Relaxed structures: AlBiSe

A uniaxial stress strained AlBiSe along [010]. Positive strain is tensile. Indices refer to the conventional cell of the ordered crystal (P21/m). The atoms and the rest of the lattice relaxed, so that the only stress is the imposed one.

AlBiSe (P21/m), relaxed in r2SCAN+D3(BJ) (our DFT code):
{"group": "P2_1/m", "cell": {"a": 6.23, "b": 3.981, "c": 7.492, "beta": 105.26}, "sites": [["Al", "2e", 0.12, 0.75, 0.6675], ["Bi", "2e", 0.1861, 0.75, 0.0409], ["Se", "2e", 0.2595, 0.25, 0.5348]]}

AlBiSe (P21/m), relaxed in HSE06+D3(BJ) (our DFT code):
{"group": "P2_1/m", "cell": {"a": 5.978, "b": 3.934, "c": 7.274, "beta": 105.49}, "sites": [["Al", "2e", 0.1257, 0.75, 0.6728], ["Bi", "2e", 0.1941, 0.75, 0.054], ["Se", "2e", 0.2686, 0.25, 0.535]]}

AlBiSe (P21/m), relaxed in LDA (CP2K):
{"group": "P2_1/m", "cell": {"a": 6.099, "b": 3.944, "c": 7.369, "beta": 105.76}, "sites": [["Al", "2e", 0.1224, 0.75, 0.6704], ["Bi", "2e", 0.1885, 0.75, 0.0466], ["Se", "2e", 0.2658, 0.25, 0.5354]]}

AlBiSe (P21/m), -2.4% uniaxial strain along [010], relaxed in r2SCAN+D3(BJ) (our DFT code):
{"group": "P2_1/m", "cell": {"a": 6.308, "b": 3.884, "c": 7.538, "beta": 106.23}, "sites": [["Al", "2e", 0.1196, 0.75, 0.669], ["Bi", "2e", 0.1869, 0.75, 0.0414], ["Se", "2e", 0.2599, 0.25, 0.5347]]}

AlBiSe (P21/m), -2.4% uniaxial strain along [010], relaxed in rVV10 (our DFT code):
{"group": "P2_1/m", "cell": {"a": 6.27, "b": 3.952, "c": 7.692, "beta": 107.3}, "sites": [["Al", "2e", 0.127, 0.75, 0.671], ["Bi", "2e", 0.1955, 0.75, 0.0437], ["Se", "2e", 0.2662, 0.25, 0.5353]]}

AlBiSe (P21/m), -2.4% uniaxial strain along [010], relaxed in HSE06+D3(BJ) (our DFT code):
{"group": "P2_1/m", "cell": {"a": 6.056, "b": 3.84, "c": 7.324, "beta": 106.53}, "sites": [["Al", "2e", 0.1251, 0.75, 0.6742], ["Bi", "2e", 0.1952, 0.75, 0.0542], ["Se", "2e", 0.2689, 0.25, 0.5349]]}

AlBiSe (P21/m), -2.4% uniaxial strain along [010], relaxed in LDA (CP2K):
{"group": "P2_1/m", "cell": {"a": 6.167, "b": 3.849, "c": 7.42, "beta": 106.58}, "sites": [["Al", "2e", 0.1224, 0.75, 0.6714], ["Bi", "2e", 0.1909, 0.75, 0.0463], ["Se", "2e", 0.2661, 0.25, 0.5344]]}

AlBiSe (P21/m), -1.2% uniaxial strain along [010], relaxed in r2SCAN+D3(BJ) (our DFT code):
{"group": "P2_1/m", "cell": {"a": 6.27, "b": 3.932, "c": 7.514, "beta": 105.75}, "sites": [["Al", "2e", 0.1198, 0.75, 0.6683], ["Bi", "2e", 0.1865, 0.75, 0.0412], ["Se", "2e", 0.2597, 0.25, 0.5347]]}

AlBiSe (P21/m), -1.2% uniaxial strain along [010], relaxed in rVV10 (our DFT code):
{"group": "P2_1/m", "cell": {"a": 6.248, "b": 4.001, "c": 7.659, "beta": 107.01}, "sites": [["Al", "2e", 0.1267, 0.75, 0.6709], ["Bi", "2e", 0.1932, 0.75, 0.0445], ["Se", "2e", 0.2658, 0.25, 0.5363]]}

AlBiSe (P21/m), -1.2% uniaxial strain along [010], relaxed in HSE06+D3(BJ) (our DFT code):
{"group": "P2_1/m", "cell": {"a": 6.02, "b": 3.887, "c": 7.294, "beta": 105.99}, "sites": [["Al", "2e", 0.1254, 0.75, 0.6735], ["Bi", "2e", 0.1945, 0.75, 0.0543], ["Se", "2e", 0.2686, 0.25, 0.5347]]}

AlBiSe (P21/m), -1.2% uniaxial strain along [010], relaxed in LDA (CP2K):
{"group": "P2_1/m", "cell": {"a": 6.14, "b": 3.896, "c": 7.393, "beta": 106.22}, "sites": [["Al", "2e", 0.1222, 0.75, 0.671], ["Bi", "2e", 0.1892, 0.75, 0.0467], ["Se", "2e", 0.2658, 0.25, 0.5352]]}

AlBiSe (P21/m), +1.2% uniaxial strain along [010], relaxed in r2SCAN+D3(BJ) (our DFT code):
{"group": "P2_1/m", "cell": {"a": 6.189, "b": 4.028, "c": 7.469, "beta": 104.8}, "sites": [["Al", "2e", 0.1203, 0.75, 0.6668], ["Bi", "2e", 0.1858, 0.75, 0.0409], ["Se", "2e", 0.2594, 0.25, 0.535]]}

AlBiSe (P21/m), +1.2% uniaxial strain along [010], relaxed in rVV10 (our DFT code):
{"group": "P2_1/m", "cell": {"a": 6.157, "b": 4.098, "c": 7.619, "beta": 106.06}, "sites": [["Al", "2e", 0.1269, 0.75, 0.6694], ["Bi", "2e", 0.1925, 0.75, 0.0438], ["Se", "2e", 0.2659, 0.25, 0.5368]]}

AlBiSe (P21/m), +1.2% uniaxial strain along [010], relaxed in HSE06+D3(BJ) (our DFT code):
{"group": "P2_1/m", "cell": {"a": 5.935, "b": 3.981, "c": 7.243, "beta": 104.94}, "sites": [["Al", "2e", 0.1261, 0.75, 0.6719], ["Bi", "2e", 0.1937, 0.75, 0.0539], ["Se", "2e", 0.2684, 0.25, 0.5347]]}

AlBiSe (P21/m), +1.2% uniaxial strain along [010], relaxed in LDA (CP2K):
{"group": "P2_1/m", "cell": {"a": 6.056, "b": 3.991, "c": 7.346, "beta": 105.27}, "sites": [["Al", "2e", 0.1227, 0.75, 0.6697], ["Bi", "2e", 0.1882, 0.75, 0.0465], ["Se", "2e", 0.2658, 0.25, 0.5356]]}

AlBiSe (P21/m), +2.4% uniaxial strain along [010], relaxed in r2SCAN+D3(BJ) (our DFT code):
{"group": "P2_1/m", "cell": {"a": 6.145, "b": 4.076, "c": 7.447, "beta": 104.25}, "sites": [["Al", "2e", 0.1206, 0.75, 0.6659], ["Bi", "2e", 0.1855, 0.75, 0.0404], ["Se", "2e", 0.2592, 0.25, 0.5349]]}

AlBiSe (P21/m), +2.4% uniaxial strain along [010], relaxed in rVV10 (our DFT code):
{"group": "P2_1/m", "cell": {"a": 6.107, "b": 4.146, "c": 7.6, "beta": 105.56}, "sites": [["Al", "2e", 0.127, 0.75, 0.6685], ["Bi", "2e", 0.1923, 0.75, 0.0433], ["Se", "2e", 0.266, 0.25, 0.537]]}

AlBiSe (P21/m), +2.4% uniaxial strain along [010], relaxed in HSE06+D3(BJ) (our DFT code):
{"group": "P2_1/m", "cell": {"a": 5.891, "b": 4.029, "c": 7.221, "beta": 104.37}, "sites": [["Al", "2e", 0.1267, 0.75, 0.671], ["Bi", "2e", 0.1933, 0.75, 0.0536], ["Se", "2e", 0.2684, 0.25, 0.5347]]}

AlBiSe (P21/m), +2.4% uniaxial strain along [010], relaxed in LDA (CP2K):
{"group": "P2_1/m", "cell": {"a": 6.009, "b": 4.038, "c": 7.324, "beta": 104.75}, "sites": [["Al", "2e", 0.123, 0.75, 0.6688], ["Bi", "2e", 0.188, 0.75, 0.0462], ["Se", "2e", 0.2659, 0.25, 0.5357]]}

AlBiSe (P21/m), +2.4% uniaxial strain along [010], other dimensions held, relaxed in r2SCAN+D3(BJ) (our DFT code):
{"group": "P2_1/m", "cell": {"a": 6.23, "b": 4.076, "c": 7.493, "beta": 105.34}, "sites": [["Al", "2e", 0.1192, 0.75, 0.6672], ["Bi", "2e", 0.1838, 0.75, 0.0411], ["Se", "2e", 0.2576, 0.25, 0.539]]}

AlBiSe (P21/m), +2.4% uniaxial strain along [010], other dimensions held, relaxed in rVV10 (our DFT code):
{"group": "P2_1/m", "cell": {"a": 6.204, "b": 4.146, "c": 7.637, "beta": 106.56}, "sites": [["Al", "2e", 0.1256, 0.75, 0.6697], ["Bi", "2e", 0.1902, 0.75, 0.0441], ["Se", "2e", 0.2641, 0.25, 0.5403]]}

AlBiSe (P21/m), +2.4% uniaxial strain along [010], other dimensions held, relaxed in HSE06+D3(BJ) (our DFT code):
{"group": "P2_1/m", "cell": {"a": 5.979, "b": 4.029, "c": 7.271, "beta": 105.5}, "sites": [["Al", "2e", 0.1255, 0.75, 0.672], ["Bi", "2e", 0.1914, 0.75, 0.0537], ["Se", "2e", 0.2667, 0.25, 0.538]]}

AlBiSe (P21/m), +2.4% uniaxial strain along [010], other dimensions held, relaxed in LDA (CP2K):
{"group": "P2_1/m", "cell": {"a": 6.1, "b": 4.038, "c": 7.369, "beta": 105.75}, "sites": [["Al", "2e", 0.1216, 0.75, 0.6699], ["Bi", "2e", 0.1859, 0.75, 0.0465], ["Se", "2e", 0.2639, 0.25, 0.5392]]}
